Relaxed structures: S

Hydrostatic pressure was applied to S. The atoms and the lattice relaxed at each pressure.

S (Pnnm), at 1.5 GPa, relaxed in r2SCAN+D3(BJ) (VASP):
{"group": "Pnnm", "cell": {"a": 4.408, "b": 8.947, "c": 14.111}, "sites": [["S", "4e", 0, 0, 0.2286], ["S", "4g", 0.2499, 0.7921, 0.5], ["S", "8h", 0.0172, 0.6746, 0.1166], ["S", "8h", 0.2474, 0.3678, 0.3599]]}

S (Pnnm), at 1.5 GPa, relaxed in rev-vdW-DF2 (VASP):
{"group": "Pnnm", "cell": {"a": 4.352, "b": 8.987, "c": 14.032}, "sites": [["S", "4e", 0, 0, 0.2295], ["S", "4g", 0.2409, 0.7999, 0.5], ["S", "8h", 0.0203, 0.6712, 0.1181], ["S", "8h", 0.2425, 0.3679, 0.3617]]}

S (Pnnm), at 3 GPa, relaxed in r2SCAN+D3(BJ) (VASP):
{"group": "Pnnm", "cell": {"a": 4.273, "b": 8.868, "c": 13.815}, "sites": [["S", "4e", 0, 0, 0.2291], ["S", "4g", 0.2391, 0.8023, 0.5], ["S", "8h", 0.0203, 0.6707, 0.1183], ["S", "8h", 0.242, 0.3675, 0.3622]]}

S (Pnnm), at 3 GPa, relaxed in rev-vdW-DF2 (VASP):
{"group": "Pnnm", "cell": {"a": 4.206, "b": 8.92, "c": 13.737}, "sites": [["S", "4e", 0, 0, 0.23], ["S", "4g", 0.2275, 0.8103, 0.5], ["S", "8h", 0.0221, 0.6676, 0.1199], ["S", "8h", 0.2373, 0.3676, 0.3643]]}

S (Pnnm), at 4.5 GPa, relaxed in r2SCAN+D3(BJ) (VASP):
{"group": "Pnnm", "cell": {"a": 4.165, "b": 8.814, "c": 13.599}, "sites": [["S", "4e", 0, 0, 0.2296], ["S", "4g", 0.2295, 0.8099, 0.5], ["S", "8h", 0.0213, 0.6682, 0.1197], ["S", "8h", 0.2383, 0.3674, 0.364]]}

S (Pnnm), at 4.5 GPa, relaxed in rev-vdW-DF2 (VASP):
{"group": "Pnnm", "cell": {"a": 4.106, "b": 8.861, "c": 13.522}, "sites": [["S", "4e", 0, 0, 0.2303], ["S", "4g", 0.2176, 0.8167, 0.5], ["S", "8h", 0.0227, 0.6654, 0.1211], ["S", "8h", 0.2334, 0.3674, 0.3663]]}

S (Pnnm), at 6 GPa, relaxed in r2SCAN+D3(BJ) (VASP):
{"group": "Pnnm", "cell": {"a": 4.09, "b": 8.761, "c": 13.424}, "sites": [["S", "4e", 0, 0, 0.2298], ["S", "4g", 0.2224, 0.8146, 0.5], ["S", "8h", 0.0218, 0.6663, 0.1206], ["S", "8h", 0.2353, 0.3673, 0.3655]]}

S (Pnnm), at 6 GPa, relaxed in rev-vdW-DF2 (VASP):
{"group": "Pnnm", "cell": {"a": 4.018, "b": 8.821, "c": 13.355}, "sites": [["S", "4e", 0, 0, 0.2307], ["S", "4g", 0.2081, 0.822, 0.5], ["S", "8h", 0.0224, 0.6638, 0.1222], ["S", "8h", 0.2306, 0.3673, 0.3679]]}
